Crystal record: La2Y3 (R-3m)

The starting structure is a calculated one from the Alexandria database (agm003195055).

Method
Our DFT code relaxed the cell in r2SCAN, with our DFT code's soft PAW datasets, plane waves to 500 eV, Gaussian smearing of 0.1 eV. That geometry also served for the hybrid HSE06 (our DFT code). A copy was also relaxed with PBEsol (our DFT code) and the machine-learned potential PET-OMAD-S.

Computing times, on virtual CPUs of a shared AMD EPYC server
Method | k-points | One run
r2SCAN (our DFT code) | 12×12×12 | 2 min on 2 CPUs
r2SCAN (VASP) | 12×12×12 | not given
PBEsol (our DFT code) | 12×12×12 | 69 s on 1 CPU
r2SCAN+SOC (our DFT code) | 12×12×12 | 1.7 min on 12 CPUs
HSE06 (our DFT code) | 11×11×11 | 2.5 min on 16 CPUs
PET-OMAD-S | n/a | under 1 s on 1 CPU
One run is the wall time to compute the 5-atom cell from scratch, at fixed geometry with those k-points, plus any analysis of its bands, orbitals and charges, which differs between methods.

HSE06 tends to make a metal's bands too wide and its moments too large, so a GGA is often nearer to measurement. The density of states is a broadened average over interpolated bands, and can be 20% or more from the value at the Fermi level itself.

Structure
The crystal is trigonal (R-3m). Its primitive cell in extended XYZ format, in Å:
5
Lattice="1.8372 3.1822 0 -1.8372 3.1822 0 0 -2.1215 14.797" pbc="T T T"
Y 0 0 0
Y 0 0 8.836
Y 0 4.243 5.962
La 0 2.121 2.96
La 0 2.121 11.837

Properties
Formation energy (eV/atom): r2SCAN gives 0.018, PBEsol gives 0.006, PET-OMAD-S gives 0.073
Volume per atom (Å³): r2SCAN gives 34.60, PBEsol gives 32.16, PET-OMAD-S gives 32.18
Bulk modulus (GPa): PBEsol gives 37
Density of states at E_F (states/eV per atom): r2SCAN gives 1.24, HSE06 gives 1.01, PBEsol gives 1.32
Shear modulus (GPa): PBEsol gives 24
Debye temperature from elasticity (K): PBEsol gives 216
Highest phonon at Γ (cm⁻¹): PBEsol gives 126, PET-OMAD-S gives 113

It has no band gap in r2SCAN, and the states at the Fermi level are mainly Y d and La d. It has none in HSE06 either.

Experiment
A sample of this composition has been made, with a cell that fits P63/mmc (Lundin, 1966).

Stability
At 0 K, PBEsol finds no imaginary vibration at the zone centre, though PET-OMAD-S finds a vibration that is very soft or unstable.